Relaxed structures from a DFT study of Si on O's site in La2O3 (P-3m1)

They can include metastable forms and reference structures, such as a clean host or a free molecule. Learned potentials proposed many of the starting structures, and made any amorphous part.

A periodic cell (La48O71Si, charge -2), relaxed in r2SCAN:
120
Lattice="-11.8058 -6.8161 0 0 -13.6322 0 -7.8705 0 12.2532" pbc="T T T"
O -5.858 -10.244 0.016
O -2.002 -3.392 0.004
O -1.978 -12.498 1.099
La -11.706 -18.104 1.317
La -5.891 -14.779 1.475
La -9.79 -14.71 1.463
La -3.936 -11.363 1.516
La -11.82 -11.335 1.482
La -7.843 -11.346 1.466
La -9.828 -7.958 1.482
La -5.87 -7.954 1.487
La -1.961 -7.911 1.489
La -7.79 -4.534 1.463
La -3.918 -4.537 1.475
La -1.987 -1.14 1.508
O -7.877 -15.911 2.107
O -11.759 -15.721 2.067
O -5.913 -12.503 2.149
O -9.833 -12.425 2.118
O -11.836 -9.053 2.137
O -7.818 -9.088 2.131
O -3.914 -9.121 2.146
O -9.672 -5.719 2.054
O -5.852 -5.712 2.164
O -1.955 -5.627 2.177
O -3.942 -2.288 2.18
O -5.942 -14.79 3.915
O -9.767 -14.643 3.893
O -3.945 -11.508 3.947
O -11.805 -11.299 3.93
O -7.864 -11.341 3.909
O -9.773 -8.023 3.93
O -5.843 -7.987 3.946
O -13.903 -7.896 3.947
O -7.744 -4.533 3.919
Si -11.992 -18.266 4.008
O -13.814 -14.673 3.96
O -3.929 -4.551 3.954
La -11.767 -15.619 4.546
La -9.595 -5.783 4.536
La -7.906 -15.906 4.58
La -5.969 -12.546 4.605
La -13.754 -12.418 4.62
La -9.837 -12.393 4.598
La -3.863 -9.179 4.583
La -7.804 -9.111 4.604
La -11.83 -8.997 4.58
La -5.834 -5.729 4.607
La -4.014 -2.302 4.608
La -14.062 -19.499 5.099
O -4.163 -13.761 6.102
O -7.859 -13.587 6.117
O -11.774 -13.53 6.086
O -5.899 -10.254 6.128
O -13.763 -10.217 6.137
O -9.817 -10.242 6.122
O -7.787 -6.85 6.079
O -9.6 -16.848 6.225
O -15.758 -13.598 6.176
O -5.877 -3.391 6.151
O -14.126 -16.877 6.327
O -11.839 -7.22 6.294
La -11.787 -4.498 7.496
La -13.852 -14.785 7.621
La -9.792 -14.761 7.64
La -9.874 -7.971 7.599
La -5.938 -7.899 7.642
La -7.864 -4.457 7.606
La -5.863 -1.139 7.649
La -15.811 -18.07 7.703
La -15.732 -11.372 7.657
La -11.77 -11.413 7.67
La -7.872 -11.361 7.67
La -13.681 -8.087 7.704
O -13.8 -5.71 8.072
O -11.807 -15.89 8.204
O -9.848 -5.636 8.157
O -13.757 -12.488 8.311
O -9.808 -12.491 8.306
O -5.924 -12.492 8.345
O -15.708 -9.125 8.326
O -7.865 -9.089 8.294
O -5.912 -5.644 8.304
O -15.855 -15.848 8.391
O -11.753 -9.205 8.406
O -7.831 -2.212 8.355
O -13.819 -14.809 10.018
O -9.842 -7.864 9.996
O -11.829 -4.548 9.978
O -7.891 -4.501 10.038
O -15.698 -18.156 10.091
O -9.843 -14.756 10.119
O -17.745 -14.698 10.115
O -15.733 -11.368 10.106
O -7.868 -11.343 10.149
O -17.619 -7.965 10.058
O -13.714 -7.956 10.082
O -11.762 -11.422 10.179
La -11.837 -15.899 10.7
La -17.74 -12.443 10.739
La -15.697 -9.089 10.749
La -7.91 -9.028 10.725
La -13.748 -5.69 10.683
La -9.845 -5.636 10.668
La -17.682 -19.343 10.752
La -15.792 -15.87 10.765
La -13.758 -12.544 10.751
La -9.803 -12.513 10.841
La -11.732 -9.111 10.787
La -7.826 -2.223 10.753
O -9.801 -9.899 12.135
O -19.407 -6.938 12.123
O -17.659 -16.997 12.218
O -12.059 -13.831 12.169
O -15.731 -13.626 12.237
O -17.702 -10.195 12.222
O -15.626 -6.836 12.177
O -11.778 -6.768 12.231
O -7.92 -6.684 12.186
O -13.72 -3.449 12.24

A periodic cell (La24O35Si), relaxed in r2SCAN:
60
Lattice="7.8705 0 -6.1266 -3.9353 6.8161 -6.1266 3.9353 6.8161 6.1266" pbc="T T T"
O 1.941 5.822 -8.404
O 5.904 5.804 -8.337
La 5.736 8.02 -7.734
La 3.95 4.625 -7.631
La 1.831 7.905 -7.303
O 5.885 3.714 -6.269
O 1.884 3.515 -6.205
O -0.002 6.722 -6.167
O 3.897 6.886 -6.23
O 5.891 10.233 -6.132
O 7.914 6.562 -5.948
O 5.897 0.985 -5.231
La 8.02 2.077 -5.208
La 4.027 2.237 -4.607
La 1.964 5.608 -4.574
La -1.919 5.659 -4.628
La 3.91 9.077 -4.622
La 7.829 9.052 -4.643
La 6.003 12.438 -4.624
La 5.961 5.586 -4.543
La -0.033 9.158 -4.528
O 3.95 11.391 -4.139
O 3.918 4.517 -4.001
O 1.932 7.917 -4.017
O 5.865 7.94 -4.016
O -2.032 8 -3.981
O 0.019 4.5 -3.907
O 7.913 11.321 -3.947
O 7.934 4.191 -3.639
Si 7.006 2.891 -2.821
O 1.996 12.428 -2.267
O 3.913 2.112 -2.213
O 2.018 5.671 -2.179
O 3.851 9.111 -2.24
O 7.794 9.151 -2.198
O 5.881 5.78 -2.15
O -0.039 9.004 -2.064
O -0.022 2.255 -2.014
O 9.814 5.778 -2.001
La 1.988 1.033 -1.615
La 4.019 4.445 -1.554
La 3.954 11.363 -1.574
La -0.023 4.621 -1.517
La 1.981 7.906 -1.505
La 5.841 8.009 -1.509
La 9.721 8.062 -1.521
La 0.018 11.35 -1.44
La 7.887 4.862 -1.11
O 7.448 6.912 -0.052
O 2.055 3.486 0.028
O 2.01 10.217 -0.008
O 0.381 13.417 -0.036
O 3.846 6.847 0.076
O 5.632 3.471 0.22
La 5.776 5.691 1.499
La 3.891 9.072 1.518
La 1.911 5.633 1.591
O 1.918 7.957 2.155
O 5.859 7.998 2.16
O 3.834 4.553 2.331

A periodic cell (La24O35Si, charge +2), relaxed in r2SCAN:
60
Lattice="7.8705 0 -6.1266 -3.9353 6.8161 -6.1266 3.9353 6.8161 6.1266" pbc="T T T"
O 5.894 5.736 -8.39
O 1.952 5.799 -8.288
La 5.759 7.985 -7.737
La 3.964 4.57 -7.637
La 1.854 7.883 -7.258
O 2.02 3.458 -6.165
O 5.853 3.471 -6.242
O -0.045 6.775 -6.192
O 3.965 6.929 -6.24
O 5.855 10.171 -6.237
O 7.882 6.57 -6.007
O 1.865 10.224 -5.969
La 8.173 2.14 -5.428
La -1.981 5.631 -4.673
La 7.858 9.074 -4.671
La 4.074 2.347 -4.634
La 1.972 5.613 -4.575
La 3.971 9.072 -4.574
La 6.001 5.637 -4.532
La -0.015 9.1 -4.542
La 5.997 12.666 -4.507
O 4.013 11.408 -4.084
O -0.01 4.505 -3.984
O 3.949 4.612 -3.997
O 1.978 7.908 -4.015
O 5.917 7.934 -3.954
O -2.079 7.982 -4.036
O 7.832 11.352 -3.987
O 6.382 1.495 -3.881
O 7.831 4.027 -3.92
Si 6.883 2.911 -2.97
O 1.973 12.407 -2.252
O 3.947 2.148 -2.24
O 2.005 5.639 -2.18
O 9.745 5.652 -2.229
O 3.925 9.082 -2.158
O 7.873 9.124 -2.248
O -0.028 8.98 -2.107
O 0.074 2.252 -2.048
O 6.039 5.83 -2.005
La 2.086 1.021 -1.732
La 4.085 4.464 -1.564
La -0.038 4.633 -1.6
La 9.792 7.957 -1.641
La 3.947 11.354 -1.551
La 1.99 7.889 -1.521
La 5.939 8.05 -1.49
La -0.045 11.311 -1.492
La 7.963 4.749 -1.112
O 2.172 3.426 0.003
O 1.978 10.222 -0.008
O -0.003 13.492 -0.045
O 3.858 6.763 0.094
O 8.172 6.954 0.05
La 1.986 5.623 1.466
La 5.821 5.617 1.494
La 3.938 9.055 1.464
O 5.964 7.94 2.032
O 1.969 7.947 2.115
O 3.908 4.515 2.262

A periodic cell (La24O35Si, charge +2), relaxed in r2SCAN:
60
Lattice="7.8705 0 -6.1266 -3.9353 6.8161 -6.1266 3.9353 6.8161 6.1266" pbc="T T T"
O 5.861 5.718 -8.347
O 1.928 5.796 -8.23
La 3.927 4.577 -7.592
La 5.83 7.95 -7.642
La 1.88 7.88 -7.218
O 5.848 3.477 -6.192
O 3.957 6.986 -6.232
O 5.831 10.148 -6.219
O 1.967 3.464 -6.134
O 7.779 6.672 -6.055
O -0.066 6.801 -6.13
O 7.853 13.509 -6.101
O 1.843 10.241 -5.918
La 8.163 2.142 -5.345
La 4.078 2.386 -4.593
La -2.015 5.644 -4.623
La 7.829 9.087 -4.612
La 1.898 5.632 -4.531
La 5.962 5.633 -4.487
La -0.025 9.122 -4.511
La 3.952 9.083 -4.522
La 5.972 12.7 -4.451
O 3.874 4.677 -3.998
O 1.963 7.921 -3.968
O 4.008 11.413 -4.036
O -0.056 4.497 -3.927
O 5.892 7.938 -3.888
O -2.094 7.999 -3.949
O 7.793 11.361 -3.935
O 6.389 1.485 -3.789
O 7.858 4.048 -3.837
Si 6.686 3.035 -3.001
O 3.965 2.172 -2.185
O 9.764 5.678 -2.187
O 7.853 9.135 -2.189
O 1.961 12.431 -2.212
O 1.961 5.649 -2.121
O -0.019 9.019 -2.087
O 3.91 9.086 -2.105
O 0.063 2.249 -2.005
O 6.043 5.81 -1.95
La 2.089 1.046 -1.689
La 9.781 7.973 -1.592
La 4.051 4.497 -1.534
La -0.069 4.626 -1.547
La 1.966 7.904 -1.473
La -0.036 11.327 -1.452
La 3.928 11.353 -1.5
La 5.923 8.046 -1.438
La 7.996 4.74 -1.081
O 2.14 3.446 0.049
O 1.942 10.251 0.037
O 3.849 6.763 0.128
O 8.166 6.957 0.089
La 1.978 5.626 1.517
La 5.822 5.63 1.527
La 3.927 9.056 1.52
O 1.94 7.948 2.143
O 5.957 7.961 2.078
O 3.89 4.549 2.292

A periodic cell (La24O35Si, charge +4), relaxed in r2SCAN:
60
Lattice="7.8705 0 -6.1266 -3.9353 6.8161 -6.1266 3.9353 6.8161 6.1266" pbc="T T T"
O 5.893 5.667 -8.454
O 1.977 5.882 -8.305
La 3.952 4.601 -7.793
La 5.993 7.853 -7.538
La 1.932 7.693 -6.897
O 5.484 9.965 -6.402
O 6.023 3.523 -6.344
O 7.866 0.103 -6.114
O 1.92 3.544 -6.134
O 4.003 6.548 -6.123
O -0.094 6.805 -6.13
O 2.044 10.264 -5.978
La 3.689 2.113 -5.413
La 7.956 2.309 -4.94
La 5.971 5.594 -4.687
La -1.995 5.711 -4.685
La 7.897 9.068 -4.62
La 3.937 9.175 -4.568
La 5.837 12.655 -4.571
La 2.123 5.433 -4.456
La -0.088 9.05 -4.467
O 5.654 1.446 -4.196
O 1.962 7.79 -4.138
O 7.742 11.349 -4.109
O 7.953 4.502 -3.997
O 0.041 4.575 -4.012
O 5.912 7.914 -4.048
O 4.017 11.398 -3.874
O 4.372 3.85 -3.833
O -2.16 8.066 -3.774
Si 5.415 2.692 -3.088
O 0.066 2.248 -2.258
O 2.129 5.549 -2.167
O 5.803 5.645 -2.249
O 9.86 5.672 -2.158
O 3.876 9.083 -2.163
O 1.938 12.5 -2.169
O 0.029 9.046 -2.103
O 7.83 9.041 -2.058
O 4.243 2.116 -2.027
La 2.061 1.149 -1.664
La 5.783 7.836 -1.701
La -0.04 4.542 -1.609
La 9.928 7.938 -1.616
La 7.831 4.56 -1.536
La 1.978 7.87 -1.522
La 0.007 11.356 -1.503
La 3.937 11.382 -1.477
La 3.98 4.546 -1.181
O -0.03 6.762 -0.105
O 3.913 6.752 -0.056
O 2.057 3.261 -0.001
O 7.82 6.636 -0.047
O 1.962 10.235 0.04
La 3.904 9.11 1.444
La 5.94 5.634 1.544
La 1.99 5.666 1.553
O 5.984 8.001 2.027
O 1.946 7.951 2.134
O 3.932 4.504 2.177

A periodic cell (La24O35Si, charge +6), relaxed in r2SCAN:
60
Lattice="7.8705 0 -6.1266 -3.9353 6.8161 -6.1266 3.9353 6.8161 6.1266" pbc="T T T"
O 5.47 8.145 -9.766
O 2.883 7.57 -9.52
Si 4.307 7.594 -8.753
O 5.106 6.321 -8.081
La 3.821 4.347 -7.493
O 4.067 8.626 -7.487
O 2.002 5.76 -7.195
La 1.644 8.049 -7.219
La 6.413 8.099 -6.954
O 5.855 3.449 -6.154
O 6.085 10.407 -6.108
O -0.409 7.082 -5.986
La 7.842 2.333 -5.249
La -2.067 5.687 -4.789
La 5.953 12.472 -4.761
La 3.814 2.259 -4.682
La 1.84 5.566 -4.633
La 3.926 9.204 -4.591
La 6.025 5.503 -4.508
O 5.868 7.871 -4.522
La -0.134 9.07 -4.468
La 7.967 9.228 -4.484
O 2.008 7.882 -4.231
O 3.918 4.616 -4.136
O 7.878 4.2 -3.879
O -0.188 4.609 -3.909
O 4.087 11.412 -3.852
O 7.841 11.395 -3.752
O 3.98 2.247 -2.336
O 1.957 5.596 -2.239
O 6.019 5.623 -2.159
O 9.777 5.594 -2.236
O 7.771 8.987 -2.196
O 3.989 9.053 -2.222
O 2.035 12.464 -2.207
O -0.067 2.275 -2.087
O 0.147 9.029 -2.121
La 1.954 1.112 -1.649
La -0.007 4.572 -1.601
La 2.111 7.815 -1.572
La 9.759 7.823 -1.639
La 0.044 11.387 -1.585
La 7.933 4.373 -1.543
La 3.952 4.548 -1.542
La 3.909 11.307 -1.469
La 5.85 7.86 -1.417
O 3.928 6.76 -0.15
O 0.097 6.512 -0.083
O -0.025 13.555 -0.056
O 1.922 3.374 -0.036
O 5.864 3.437 -0.004
O 8.087 6.901 0.141
O 5.885 9.951 0.097
O 1.958 10.373 0.098
La 1.959 5.577 1.469
La 5.941 5.623 1.513
La 3.886 9.072 1.531
O 3.954 4.519 2.139
O 1.944 7.888 2.1
O 5.842 7.894 2.106

A periodic cell (La48O71Si, charge +6), relaxed in r2SCAN:
120
Lattice="-11.8058 -6.8161 0 0 -13.6322 0 -7.8705 0 12.2532" pbc="T T T"
O -11.777 -6.9 0.022
O -1.993 -3.345 0.037
O -9.802 -17.11 0.064
O -2.073 -10.284 0.092
O -5.95 -10.183 0.125
O -9.867 -10.078 0.1
O -5.798 -3.443 0.051
O -3.717 -13.52 0.173
O -8.096 -6.774 0.206
La -11.831 -18.049 0.926
La -1.923 -1.185 1.339
La -4.101 -11.271 1.407
La -9.908 -8.011 1.426
La -9.816 -14.814 1.523
La -11.829 -11.392 1.534
La -7.934 -11.334 1.548
La -5.996 -7.951 1.543
La -1.968 -8.01 1.54
La -5.83 -14.769 1.563
La -7.87 -4.549 1.57
La -3.923 -4.495 1.57
O -9.859 -12.532 2.135
O -5.974 -12.503 2.119
O -3.984 -9.041 2.142
O -1.99 -5.727 2.125
O -11.804 -16.12 2.2
O -7.815 -15.905 2.15
O -5.888 -5.682 2.165
O -11.882 -9.131 2.296
O -8.042 -9.012 2.348
O -3.762 -2.18 2.335
O -10.255 -5.481 2.475
O -12.86 -19.713 2.72
Si -11.429 -6.029 3.486
O -3.911 -11.411 3.79
O -13.727 -14.856 3.931
O -9.857 -14.793 3.918
O -11.822 -11.492 3.941
O -5.887 -7.983 3.925
O -5.847 -14.77 3.961
O -7.913 -11.377 3.961
O -7.759 -4.523 3.974
O -3.905 -4.528 3.982
O -10.657 -7.312 4.161
La -11.778 -15.934 4.609
La -7.824 -15.836 4.613
La -13.781 -12.598 4.625
La -9.845 -12.555 4.602
La -5.947 -12.495 4.597
La -3.928 -9.1 4.581
La -5.783 -5.736 4.606
O -11.681 -18.608 4.737
La -11.888 -9.336 4.712
La -7.772 -9.157 4.708
La -3.953 -2.307 4.721
La -14.103 -19.243 4.986
O -13.665 -7.886 5.087
La -9.315 -5.473 5.259
O -9.849 -10.038 6.004
O -13.844 -17.021 6.117
O -9.684 -16.871 6.109
O -11.821 -13.741 6.113
O -7.869 -13.62 6.136
O -5.92 -10.228 6.06
O -7.71 -6.979 6.061
O -3.935 -6.876 6.111
O -4.197 -13.44 6.185
O -13.76 -10.53 6.195
O -5.899 -3.397 6.194
La -9.833 -14.74 7.623
La -13.892 -8.047 7.65
La -11.81 -4.419 7.625
La -5.924 -1.092 7.64
La -15.781 -18.152 7.736
La -13.776 -14.779 7.656
La -15.735 -11.403 7.657
La -11.922 -11.393 7.674
La -7.86 -11.405 7.674
La -9.75 -8.091 7.673
La -5.824 -7.96 7.657
O -9.839 -5.729 7.733
La -7.716 -4.443 7.813
O -13.692 -5.738 8.035
O -11.841 -9.024 8.184
O -11.795 -15.893 8.306
O -9.866 -12.434 8.258
O -15.781 -9.121 8.283
O -7.817 -9.135 8.31
O -15.71 -15.908 8.373
O -13.813 -12.556 8.389
O -5.949 -12.444 8.379
O -5.885 -5.719 8.37
O -7.867 -2.235 8.362
O -9.835 -7.926 10.031
O -11.724 -4.58 10.001
O -15.649 -18.221 10.116
O -17.676 -14.795 10.114
O -9.856 -14.743 10.094
O -15.769 -11.353 10.143
O -11.894 -11.299 10.098
O -17.694 -7.947 10.083
O -13.837 -7.924 10.133
O -7.903 -4.57 10.138
O -13.718 -14.777 10.183
O -7.902 -11.345 10.292
La -17.65 -19.335 10.736
La -11.776 -15.946 10.729
La -9.945 -12.484 10.668
La -15.784 -9.11 10.745
La -11.846 -9.018 10.72
La -7.838 -9 10.682
La -7.871 -2.24 10.737
La -15.687 -15.904 10.808
La -17.687 -12.559 10.814
La -13.851 -12.512 10.786
La -13.667 -5.666 10.757
La -9.846 -5.722 10.878
O -11.781 -6.784 12.131
O -15.781 -13.651 12.208
O -7.906 -6.908 12.232

A periodic cell (La24O35Si, charge +6), relaxed in r2SCAN:
60
Lattice="7.8705 0 -6.1266 -3.9353 6.8161 -6.1266 3.9353 6.8161 6.1266" pbc="T T T"
O 1.891 5.693 -8.279
O 5.865 5.72 -8.342
La 5.784 7.924 -7.65
La 3.944 4.502 -7.593
O 3.661 9.338 -7.54
La 1.76 7.724 -7.237
O -0.199 6.646 -6.184
O 5.827 3.442 -6.14
O 4.131 6.661 -6.076
O 6.092 10.229 -6.06
O 7.803 6.6 -5.981
O 7.735 13.521 -5.993
La 7.939 2.188 -5.312
O 1.907 8.159 -4.819
La 5.86 5.601 -4.708
La -2.026 5.656 -4.607
La 1.934 5.667 -4.606
La 4.063 8.941 -4.565
La 7.8 9.02 -4.554
La 3.941 2.324 -4.548
La -0.23 9.031 -4.519
O 3.902 11.327 -4.459
La 6.062 12.52 -4.439
O -0.006 4.539 -3.962
O 3.837 4.543 -3.891
O -2.246 8.013 -3.922
O 7.845 11.309 -3.879
O 7.878 4.031 -3.688
O 5.906 7.713 -3.738
O 6.206 1.975 -3.507
Si 6.857 3.231 -2.697
O 1.902 5.891 -2.279
O -0.005 8.918 -2.168
O 3.826 9.025 -2.207
O 7.827 9.073 -2.195
O 1.962 12.431 -2.245
O 9.861 5.667 -2.137
O 0.015 2.279 -2.005
O 6.052 4.493 -2.024
O 3.949 2.239 -1.936
La 2.023 1.03 -1.57
La -0.052 4.671 -1.585
La 9.772 7.987 -1.628
La 3.675 4.577 -1.489
La 0.04 11.253 -1.499
La 3.845 11.272 -1.452
La 5.871 8.059 -1.378
La 1.957 7.974 -1.215
La 8.256 4.827 -0.812
O 4.067 6.69 -0.125
O 1.925 3.529 0.03
O 7.976 7.056 0.04
O 5.849 10.139 -0.02
O 1.969 10.229 -0.045
La 1.879 5.556 1.627
La 5.804 5.747 1.575
La 3.947 9.125 1.614
O 3.935 4.46 2.118
O 1.985 7.897 2.054
O 5.931 7.966 2.205

A periodic cell (La48O71Si, charge +6), relaxed in r2SCAN:
120
Lattice="-11.8058 -6.8161 0 0 -13.6322 0 -7.8705 0 12.2532" pbc="T T T"
O -3.834 -6.832 0.021
O -11.856 -13.878 0.124
O -2.047 -3.475 0.051
O -0.111 -0.073 0.081
O -3.713 -13.465 0.18
La -11.651 -18.278 0.834
La -2.012 -8.006 1.352
La -1.985 -1.283 1.41
La -9.82 -14.808 1.543
La -5.91 -14.747 1.5
La -11.82 -11.449 1.528
La -7.893 -11.351 1.506
La -3.953 -11.304 1.546
La -9.882 -7.972 1.495
La -5.943 -7.956 1.511
La -7.919 -4.545 1.533
La -3.892 -4.617 1.565
O -9.839 -12.526 2.145
O -11.821 -9.158 2.109
O -7.898 -9.083 2.126
O -5.917 -5.671 2.117
O -3.966 -2.323 2.103
O -7.858 -15.911 2.157
O -5.88 -12.455 2.157
O -3.977 -9.05 2.235
O -10.006 -5.611 2.16
O -1.96 -5.896 2.33
O -11.755 -16.366 2.396
O -1.664 -11.578 2.584
Si -12.789 -17.161 3.389
O -13.803 -7.891 3.809
O -5.912 -14.76 3.881
O -11.805 -11.337 3.916
O -7.87 -11.336 3.941
O -9.854 -7.925 3.882
O -5.983 -7.921 3.938
O -7.902 -4.584 3.924
O -9.781 -14.707 3.99
O -3.957 -4.563 3.961
O -13.589 -15.9 4.073
O -3.926 -11.393 4.204
La -7.803 -15.935 4.602
La -5.947 -12.532 4.608
La -9.822 -12.383 4.594
La -11.818 -9.067 4.56
La -7.934 -9.068 4.599
La -4.153 -9.071 4.634
La -9.859 -5.698 4.579
La -5.94 -5.665 4.592
La -3.977 -2.289 4.56
O -12.041 -17.885 4.671
La -13.783 -12.372 4.695
La -13.937 -19.571 4.925
La -11.391 -15.563 5.257
O -15.544 -13.754 5.982
O -11.69 -6.937 6.038
O -4.043 -0.202 6.049
O -11.918 -13.439 6.058
O -13.782 -10.21 6.051
O -9.839 -10.23 6.102
O -7.92 -6.797 6.089
O -5.905 -3.38 6.109
O -9.635 -3.349 6.145
O -7.854 -13.67 6.224
O -5.926 -10.19 6.15
O -13.805 -5.477 7.417
La -15.908 -18.157 7.615
La -7.895 -11.372 7.638
La -11.789 -11.316 7.636
La -9.839 -7.974 7.58
La -5.916 -7.967 7.625
La -11.662 -4.617 7.559
La -7.823 -4.586 7.639
La -5.881 -1.187 7.624
La -13.808 -14.575 7.72
La -15.751 -11.29 7.651
La -13.774 -7.966 7.656
O -11.839 -15.895 7.804
La -9.628 -14.762 7.795
O -15.664 -15.91 8.198
O -9.832 -12.501 8.321
O -5.932 -12.524 8.296
O -13.794 -12.399 8.333
O -15.701 -9.084 8.342
O -11.838 -9.072 8.28
O -7.859 -9.118 8.268
O -9.799 -5.7 8.283
O -5.834 -5.701 8.252
O -7.8 -2.34 8.407
O -11.871 -4.566 9.949
O -15.657 -18.218 9.972
O -17.668 -14.793 10.022
O -9.844 -7.945 10.035
O -13.768 -7.787 10.02
O -9.877 -14.864 10.115
O -13.682 -14.719 10.113
O -15.732 -11.336 10.118
O -11.814 -11.346 10.064
O -17.691 -7.979 10.121
O -7.852 -4.643 10.149
O -7.845 -11.401 10.281
La -17.583 -19.378 10.644
La -7.872 -9.034 10.647
La -15.702 -15.897 10.729
La -17.642 -12.521 10.743
La -9.922 -12.533 10.713
La -11.815 -9.073 10.701
La -9.863 -5.705 10.694
La -11.839 -16.011 10.757
La -13.775 -12.411 10.783
La -15.715 -9.065 10.768
La -7.803 -2.373 10.802
La -13.779 -5.63 10.926
O -13.745 -17.051 12.128
O -15.769 -13.694 12.244
O -17.709 -10.245 12.236
O -13.701 -10.19 12.241
O -9.89 -10.152 12.232
O -15.746 -6.746 12.22
O -17.634 -17.015 12.251

A periodic cell (La24O35Si, charge +6), relaxed in HSE06:
60
Lattice="7.8705 0 -6.1266 -3.9353 6.8161 -6.1266 3.9353 6.8161 6.1266" pbc="T T T"
O 5.404 8.422 -9.636
Si 4.088 9.198 -9.043
O 5.896 5.718 -8.396
O 1.815 5.793 -8.224
La 3.879 4.601 -7.648
O 4.127 9.254 -7.42
La 6.012 7.635 -7.191
La 1.82 7.997 -7.24
O 2.11 3.388 -6.152
O 5.898 3.416 -6.116
O 3.958 6.601 -6.059
O -3.818 6.826 -6.112
O -0.197 7.006 -6.052
O 7.837 6.384 -6.038
La 7.941 2.307 -5.638
O 4.242 11.335 -4.852
La 3.971 2.357 -4.676
La -2.015 5.712 -4.619
La 7.985 9.153 -4.622
La 5.971 5.548 -4.463
La 2.092 5.688 -4.522
La 3.829 9.061 -4.55
La -0.135 9.111 -4.421
La 5.981 12.853 -4.399
O 5.92 8.022 -4.253
O 0.048 4.566 -4.089
O 7.719 11.425 -4.075
O 4.005 4.549 -3.857
O 1.875 7.987 -3.86
O 7.926 3.887 -3.563
O 6.716 1.537 -3.449
O 4.06 2.174 -2.294
O 7.868 9.156 -2.303
O 2.161 12.36 -2.302
O 2.021 5.714 -2.167
O 3.938 9.19 -2.154
O 0.085 2.259 -2.091
O 9.84 5.646 -2.089
O 6.004 5.801 -2.058
La 2.165 1.024 -1.716
La 0.037 4.639 -1.714
La 9.768 7.955 -1.678
O -0.082 9.063 -1.656
La 5.94 8.101 -1.576
La 3.958 4.497 -1.451
La 0.152 11.436 -1.483
La 2.024 7.928 -1.443
La 3.967 11.344 -1.198
La 7.899 4.915 -1.118
O 2.079 3.416 0.043
O 8.181 7.141 -0.01
O 3.868 6.682 0.139
O 2.006 10.424 0.102
O 5.522 3.334 0.154
La 2.005 5.593 1.545
La 5.814 5.609 1.472
La 3.99 9.035 1.548
O 1.962 7.923 2.082
O 5.959 7.901 2.057
O 3.945 4.515 2.333

A periodic cell (La24O35Si, charge +5, net moment 1 μB), relaxed in HSE06:
60
Lattice="7.8705 0 -6.1266 -3.9353 6.8161 -6.1266 3.9353 6.8161 6.1266" pbc="T T T"
O 5.351 8.42 -9.663
Si 4.018 9.178 -9.08
O 5.939 5.779 -8.394
O 1.838 5.788 -8.188
La 3.934 4.623 -7.603
O 4.034 9.207 -7.461
La 6.045 7.723 -7.226
La 1.798 7.986 -7.237
O 2.111 3.402 -6.114
O 5.921 3.448 -6.131
O -3.831 6.81 -6.129
O -0.215 7.008 -6.073
O 7.829 6.445 -6.05
O 4.041 6.612 -6.016
La 7.935 2.301 -5.66
La 3.995 2.339 -4.668
La -2.006 5.716 -4.63
La 3.899 9.058 -4.552
La 7.951 9.202 -4.563
O 4.073 11.385 -4.615
La 2.116 5.652 -4.545
La 5.99 5.572 -4.434
La -0.11 9.107 -4.426
La 5.989 12.756 -4.408
O 0.042 4.574 -4.083
O 5.945 7.976 -4.064
O 1.943 7.959 -3.942
O 7.811 11.45 -3.921
O 4.035 4.536 -3.849
O 7.882 3.875 -3.577
O 6.654 1.523 -3.513
O 4.05 2.173 -2.29
O 2.106 12.393 -2.28
O 2.031 5.701 -2.189
O 9.793 5.664 -2.173
O 7.884 9.16 -2.236
O 0.075 2.275 -2.102
O 3.949 9.172 -2.146
O 6.053 5.763 -1.988
O -0.016 9.005 -1.91
La 2.142 1.035 -1.727
La 0.033 4.668 -1.715
La 9.778 7.937 -1.689
La 2.038 7.918 -1.487
La 5.951 8.08 -1.548
La 0.09 11.392 -1.492
La 3.976 4.495 -1.446
La 3.94 11.352 -1.29
La 7.958 4.86 -1.069
O 2.053 3.429 0.021
O 8.257 7.096 0.026
O 5.508 3.33 0.145
O 3.844 6.706 0.1
O 1.975 10.422 0.08
La 1.992 5.621 1.519
La 5.796 5.607 1.491
La 3.987 9.062 1.525
O 5.96 7.916 2.044
O 1.969 7.948 2.075
O 3.909 4.521 2.305

A periodic cell (La24O35Si, charge +4), relaxed in HSE06:
60
Lattice="7.8705 0 -6.1266 -3.9353 6.8161 -6.1266 3.9353 6.8161 6.1266" pbc="T T T"
O 5.298 8.367 -9.769
Si 3.933 9.087 -9.066
O 5.907 5.795 -8.426
O 1.865 5.788 -8.171
La 3.931 4.618 -7.619
La 5.96 7.825 -7.268
La 1.826 7.964 -7.266
O 5.885 3.482 -6.157
O 2.152 3.408 -6.07
O 7.795 6.485 -6.088
O 3.954 6.812 -6.13
O -0.251 7.047 -6.088
O 1.959 10.211 -6.134
O 5.893 10.232 -6.133
La 7.872 2.273 -5.662
La 3.985 2.341 -4.682
La -2.052 5.688 -4.684
La 2.071 5.638 -4.593
La 7.855 9.196 -4.592
La 3.937 9.088 -4.513
La 6.03 5.558 -4.445
La -0.172 9.038 -4.445
La 5.944 12.671 -4.443
O -0.002 4.577 -4.101
O 5.918 7.909 -3.986
O 1.922 7.96 -3.991
O 3.966 11.395 -3.987
O 4.028 4.566 -3.905
O 7.803 11.429 -3.909
O 6.563 1.451 -3.645
O 7.811 3.813 -3.641
O 4.034 2.208 -2.298
O 9.736 5.625 -2.297
O 2.013 5.67 -2.224
O 7.858 9.133 -2.223
O 1.936 12.461 -2.223
O 0 2.272 -2.14
O 3.936 9.088 -2.081
O 6.045 5.715 -2.045
O -0.042 8.945 -2.046
La 2.096 1.093 -1.735
La -0.029 4.676 -1.736
La 9.737 7.86 -1.736
La 4.001 4.509 -1.492
La 1.991 7.893 -1.522
La 5.946 8 -1.521
La -0.062 11.318 -1.492
La 3.872 11.37 -1.52
La 7.95 4.661 -1.142
O 2.042 3.386 -0.029
O 11.749 6.765 -0.032
O 8.195 6.917 0.041
O 3.843 6.653 0.058
O 1.873 10.383 0.059
La 2.001 5.602 1.445
La 5.816 5.61 1.534
La 3.935 9.088 1.471
O 1.941 7.932 2.027
O 5.933 7.936 2.026
O 3.908 4.452 2.223
